Relaxed structures: Fe3CoPdNi

Films of Fe3CoPdNi with (010) faces were cut to different thicknesses. Each has the bulk's composition, and bare surfaces. Indices refer to the conventional cell of the ordered crystal (Amm2). The in-plane lattice was held at the bulk's, and all atoms relaxed.

Fe3CoPdNi (Amm2), spin-polarized, relaxed in LDA (Quantum ESPRESSO):
{"group": "Amm2", "cell": {"a": 3.538, "b": 3.584, "c": 10.588}, "sites": [["Co", "2b", 0.5, 0, 0.8287], ["Fe", "2a", 0, 0, 0.3275], ["Fe", "2a", 0, 0, 0.6742], ["Fe", "2a", 0, 0, 0.9983], ["Ni", "2b", 0.5, 0, 0.1704], ["Pd", "2b", 0.5, 0, 0.501]]}

The (010) surface of Fe3CoPdNi (Amm2), 3.6 Å film, spin-polarized, relaxed in LDA (Quantum ESPRESSO):
12
Lattice="3.538 0 0 0 10.5878 0 0 0 14.7805" pbc="T T F"
Pd 1.769 10.543 6.078
Fe 0 2.002 6.374
Fe 0 8.549 6.481
Ni 1.769 3.703 6.75
Fe 0 5.341 6.801
Co 1.769 6.919 6.851
Co 1.769 1.625 7.929
Fe 0 0.047 7.979
Ni 1.769 8.997 8.03
Fe 0 3.255 8.299
Fe 0 7.296 8.407
Pd 1.769 5.249 8.703

The (010) surface of Fe3CoPdNi (Amm2), 5.3 Å film, spin-polarized, relaxed in LDA (Quantum ESPRESSO):
18
Lattice="3.538 0 0 0 10.5878 0 0 0 16.561" pbc="T T F"
Pd 1.769 10.557 6.39
Fe 0 5.333 6.478
Fe 0 1.848 6.64
Ni 1.769 3.489 6.594
Co 1.769 7.135 6.56
Fe 0 8.692 6.576
Co 1.769 1.738 8.281
Fe 0 3.512 8.281
Pd 1.769 5.309 8.281
Fe 0 7.095 8.281
Ni 1.769 8.835 8.281
Fe 0 10.574 8.281
Fe 0 1.848 9.921
Ni 1.769 3.489 9.967
Co 1.769 7.135 10.001
Fe 0 8.692 9.985
Fe 0 5.333 10.083
Pd 1.769 10.557 10.171

The (010) surface of Fe3CoPdNi (Amm2), 7.1 Å film, spin-polarized, relaxed in LDA (Quantum ESPRESSO):
24
Lattice="3.538 0 0 0 10.5878 0 0 0 18.3416" pbc="T T F"
Pd 1.769 10.521 6.367
Fe 0 5.395 6.499
Fe 0 1.886 6.587
Ni 1.769 3.576 6.56
Co 1.769 7.057 6.567
Fe 0 8.61 6.564
Co 1.769 1.805 8.205
Fe 0 10.572 8.182
Fe 0 3.515 8.281
Pd 1.769 5.305 8.338
Ni 1.769 8.771 8.268
Fe 0 7.101 8.38
Pd 1.769 0.012 10.003
Fe 0 1.807 9.962
Ni 1.769 3.478 10.073
Co 1.769 7.099 10.136
Fe 0 8.809 10.061
Fe 0 5.278 10.16
Fe 0 0.101 11.843
Co 1.769 1.763 11.775
Fe 0 3.316 11.778
Fe 0 7.18 11.755
Ni 1.769 8.87 11.781
Pd 1.769 5.227 11.974
